Monoclinic SmGaSe2 from first principles

SmGaSe2 was modelled from LaGaSe2 (Pm) by replacing La by Sm.

Method
PBEsol: plane-wave DFT (our DFT code), gave the structure
HSE06: hybrid DFT (our DFT code), at the PBEsol geometry
MACE-MPA-0: machine-learned potential, relaxed for itself
mBEEF: meta-GGA DFT (VASP), at the PBEsol geometry

Computing times, on virtual CPUs of a shared AMD EPYC server
Method | k-points | One run
PBEsol (our DFT code) | 10×10×8 | 71 s on 8 CPUs
mBEEF (VASP) | 10×10×8 | not given
HISS (our DFT code) | 6×5×4 | 27 min on 2 CPUs
HSE06 (our DFT code) | 10×10×8 | 52 min on 16 CPUs
MACE-MPA-0 | n/a | under 1 s on 1 CPU
One run is the wall time to compute the 4-atom cell from scratch, at fixed geometry with those k-points, plus any analysis of its bands, orbitals and charges, which differs between methods.

PBEsol: Without U the 4f levels lie too near the Fermi level. HSE06: An open 4f shell can settle in one of several states, which need not be the lowest. mBEEF: Without U the 4f levels lie too near the Fermi level. The Fermi velocity is from interpolated bands, which at times puts it 10 to 20% too low. HSE06 tends to make a metal's bands too wide and its moments too large, so a GGA is often nearer to measurement. mBEEF is a meta-GGA that was fitted to molecules, solids and adsorption together. The density of states is a broadened average over interpolated bands, and can be 20% or more from the value at the Fermi level itself. Bulk SmGaSe2 was computed with parallel spins. At its relaxed geometry under PBEsol, the lower of two antiparallel starts ends within 15 meV per magnetic atom, so the true order is left open.

Structure
The crystal is monoclinic (Pm). Its primitive cell in POSCAR format:
SmGaSe2
1.0
3.9516 0 -0.0186
0 4.1658 0
-1.9161 0 5.4809
Ga Se Sm
1 2 1
Direct
0.28 0.5 0.4246
0.7243 0 0.4144
0.4512 0.5 0.8717
0.0094 0 0.9928

Properties
Property | Method and value
Formation energy (eV/atom) | PBEsol gives −1.277, MACE-MPA-0 gives −1.295
Spin moment per atom (μB) | PBEsol gives 1.34, HSE06 gives 1.28, mBEEF gives 1.35
Volume per atom (Å³) | PBEsol gives 22.52, MACE-MPA-0 gives 23.78
Bulk modulus (GPa) | MACE-MPA-0 gives 62
Density of states at E_F (states/eV per atom) | PBEsol gives 2.20, HSE06 gives 0.44, mBEEF gives 0.73
Mean Fermi velocity (10⁵ m/s) | PBEsol gives 0.7, mBEEF gives 1.9

It has no band gap in PBEsol, and the states at the Fermi level are mainly Sm f. It has none in HSE06 either.

Stability
At 0 K, MACE-MPA-0 finds no imaginary vibration in a supercell of 32 atoms.